Relaxed structures: Cd7HgSe7Te

In Cd7HgSe7Te, one Cd atom in 21 (site 1 of 7) was replaced by Li, Ga or Au. All runs used one cell of 48 atoms, in which the atoms and the lattice relaxed.

Li substituting for Cd (site 1 of 7) in Cd7HgSe7Te (P3m1), 1 in 21, relaxed in r2SCAN:
{"group": "P31m", "cell": {"a": 7.551, "c": 28.609}, "sites": [["Cd", "1a", 0, 0, 0.1145], ["Cd", "1a", 0, 0, 0.3807], ["Cd", "1a", 0, 0, 0.6267], ["Cd", "2b", "1/3", "2/3", 0.1146], ["Cd", "2b", "1/3", "2/3", 0.3806], ["Cd", "2b", "1/3", "2/3", 0.627], ["Cd", "2b", "1/3", "2/3", 0.8755], ["Cd", "3c", 0, 0.3333, 0.2572], ["Cd", "3c", 0, 0.3335, 0.5037], ["Cd", "3c", 0, 0.3337, 0.9905], ["Hg", "3c", 0, 0.3262, 0.751], ["Li", "1a", 0, 0, 0.8743], ["Se", "1a", 0, 0, 0.0238], ["Se", "1a", 0, 0, 0.2871], ["Se", "1a", 0, 0, 0.533], ["Se", "1a", 0, 0, 0.7836], ["Se", "2b", "1/3", "2/3", 0.0237], ["Se", "2b", "1/3", "2/3", 0.2871], ["Se", "2b", "1/3", "2/3", 0.5333], ["Se", "2b", "1/3", "2/3", 0.7801], ["Se", "3c", 0, 0.3246, 0.8996], ["Se", "3c", 0, 0.3331, 0.6561], ["Se", "3c", 0, 0.3334, 0.4101], ["Te", "3c", 0, 0.3333, 0.1575]]}

Li substituting for Cd (site 1 of 7) in Cd7HgSe7Te (P3m1), 1 in 21, relaxed in PBEsol:
{"group": "P31m", "cell": {"a": 7.483, "c": 28.357}, "sites": [["Cd", "1a", 0, 0, 0.1144], ["Cd", "1a", 0, 0, 0.3804], ["Cd", "1a", 0, 0, 0.6267], ["Cd", "2b", "1/3", "2/3", 0.1147], ["Cd", "2b", "1/3", "2/3", 0.3803], ["Cd", "2b", "1/3", "2/3", 0.627], ["Cd", "2b", "1/3", "2/3", 0.8758], ["Cd", "3c", 0, 0.3333, 0.2568], ["Cd", "3c", 0, 0.3336, 0.5036], ["Cd", "3c", 0, 0.334, 0.9907], ["Hg", "3c", 0, 0.3265, 0.7513], ["Li", "1a", 0, 0, 0.8746], ["Se", "1a", 0, 0, 0.0236], ["Se", "1a", 0, 0, 0.2869], ["Se", "1a", 0, 0, 0.533], ["Se", "1a", 0, 0, 0.784], ["Se", "2b", "1/3", "2/3", 0.0237], ["Se", "2b", "1/3", "2/3", 0.2868], ["Se", "2b", "1/3", "2/3", 0.5333], ["Se", "2b", "1/3", "2/3", 0.7804], ["Se", "3c", 0, 0.3241, 0.8996], ["Se", "3c", 0, 0.3331, 0.6564], ["Se", "3c", 0, 0.3334, 0.41], ["Te", "3c", 0, 0.3331, 0.1574]]}

Ga substituting for Cd (site 1 of 7) in Cd7HgSe7Te (P3m1), 1 in 21, relaxed in r2SCAN:
{"group": "P31m", "cell": {"a": 7.597, "c": 28.502}, "sites": [["Cd", "1a", 0, 0, 0.1209], ["Cd", "1a", 0, 0, 0.3797], ["Cd", "1a", 0, 0, 0.625], ["Cd", "2b", "1/3", "2/3", 0.1155], ["Cd", "2b", "1/3", "2/3", 0.3802], ["Cd", "2b", "1/3", "2/3", 0.6266], ["Cd", "2b", "1/3", "2/3", 0.8726], ["Cd", "3c", 0, 0.3269, 0.9956], ["Cd", "3c", 0, 0.3342, 0.5029], ["Cd", "3c", 0, 0.3343, 0.2571], ["Ga", "1a", 0, 0, 0.8714], ["Hg", "3c", 0, 0.3346, 0.7498], ["Se", "1a", 0, 0, 0.027], ["Se", "1a", 0, 0, 0.2858], ["Se", "1a", 0, 0, 0.5322], ["Se", "1a", 0, 0, 0.7856], ["Se", "2b", "1/3", "2/3", 0.0217], ["Se", "2b", "1/3", "2/3", 0.2865], ["Se", "2b", "1/3", "2/3", 0.5332], ["Se", "2b", "1/3", "2/3", 0.7802], ["Se", "3c", 0, 0.3103, 0.9003], ["Se", "3c", 0, 0.3313, 0.6562], ["Se", "3c", 0, 0.3331, 0.4095], ["Te", "3c", 0, 0.3377, 0.1567]]}

Ga substituting for Cd (site 1 of 7) in Cd7HgSe7Te (P3m1), 1 in 21, relaxed in PBEsol:
{"group": "P31m", "cell": {"a": 7.533, "c": 28.236}, "sites": [["Cd", "1a", 0, 0, 0.121], ["Cd", "1a", 0, 0, 0.3795], ["Cd", "1a", 0, 0, 0.6252], ["Cd", "2b", "1/3", "2/3", 0.1153], ["Cd", "2b", "1/3", "2/3", 0.38], ["Cd", "2b", "1/3", "2/3", 0.6267], ["Cd", "2b", "1/3", "2/3", 0.8729], ["Cd", "3c", 0, 0.3268, 0.9961], ["Cd", "3c", 0, 0.3342, 0.5029], ["Cd", "3c", 0, 0.3344, 0.2567], ["Ga", "1a", 0, 0, 0.8713], ["Hg", "3c", 0, 0.3349, 0.7499], ["Se", "1a", 0, 0, 0.0271], ["Se", "1a", 0, 0, 0.2855], ["Se", "1a", 0, 0, 0.5323], ["Se", "1a", 0, 0, 0.7847], ["Se", "2b", "1/3", "2/3", 0.0215], ["Se", "2b", "1/3", "2/3", 0.2863], ["Se", "2b", "1/3", "2/3", 0.5334], ["Se", "2b", "1/3", "2/3", 0.7803], ["Se", "3c", 0, 0.3116, 0.9003], ["Se", "3c", 0, 0.3314, 0.6564], ["Se", "3c", 0, 0.3331, 0.4095], ["Te", "3c", 0, 0.3381, 0.1566]]}

Au substituting for Cd (site 1 of 7) in Cd7HgSe7Te (P3m1), 1 in 21, spin-polarized, relaxed in r2SCAN:
{"group": "P31m", "cell": {"a": 7.558, "c": 28.668}, "sites": [["Au", "1a", 0, 0, 0.8817], ["Cd", "1a", 0, 0, 0.1153], ["Cd", "1a", 0, 0, 0.3807], ["Cd", "1a", 0, 0, 0.6252], ["Cd", "2b", "1/3", "2/3", 0.1163], ["Cd", "2b", "1/3", "2/3", 0.3803], ["Cd", "2b", "1/3", "2/3", 0.6264], ["Cd", "2b", "1/3", "2/3", 0.8704], ["Cd", "3c", 0, 0.333, 0.2574], ["Cd", "3c", 0, 0.3342, 0.5032], ["Cd", "3c", 0, 0.3345, 0.993], ["Hg", "3c", 0, 0.3197, 0.7493], ["Se", "1a", 0, 0, 0.024], ["Se", "1a", 0, 0, 0.2873], ["Se", "1a", 0, 0, 0.5319], ["Se", "1a", 0, 0, 0.7862], ["Se", "2b", "1/3", "2/3", 0.0249], ["Se", "2b", "1/3", "2/3", 0.2869], ["Se", "2b", "1/3", "2/3", 0.5328], ["Se", "2b", "1/3", "2/3", 0.7779], ["Se", "3c", 0, 0.3316, 0.9011], ["Se", "3c", 0, 0.3323, 0.6552], ["Se", "3c", 0, 0.3337, 0.4098], ["Te", "3c", 0, 0.3324, 0.1579]]}

Au substituting for Cd (site 1 of 7) in Cd7HgSe7Te (P3m1), 1 in 21, spin-polarized, relaxed in PBEsol:
{"group": "P31m", "cell": {"a": 7.488, "c": 28.427}, "sites": [["Au", "1a", 0, 0, 0.8802], ["Cd", "1a", 0, 0, 0.1147], ["Cd", "1a", 0, 0, 0.3806], ["Cd", "1a", 0, 0, 0.6252], ["Cd", "2b", "1/3", "2/3", 0.1163], ["Cd", "2b", "1/3", "2/3", 0.3802], ["Cd", "2b", "1/3", "2/3", 0.6264], ["Cd", "2b", "1/3", "2/3", 0.871], ["Cd", "3c", 0, 0.3329, 0.2572], ["Cd", "3c", 0, 0.3341, 0.5032], ["Cd", "3c", 0, 0.335, 0.9928], ["Hg", "3c", 0, 0.3211, 0.7496], ["Se", "1a", 0, 0, 0.0237], ["Se", "1a", 0, 0, 0.2872], ["Se", "1a", 0, 0, 0.532], ["Se", "1a", 0, 0, 0.7866], ["Se", "2b", "1/3", "2/3", 0.0249], ["Se", "2b", "1/3", "2/3", 0.2868], ["Se", "2b", "1/3", "2/3", 0.5329], ["Se", "2b", "1/3", "2/3", 0.7783], ["Se", "3c", 0, 0.3304, 0.901], ["Se", "3c", 0, 0.3323, 0.6555], ["Se", "3c", 0, 0.3337, 0.4097], ["Te", "3c", 0, 0.3319, 0.1578]]}
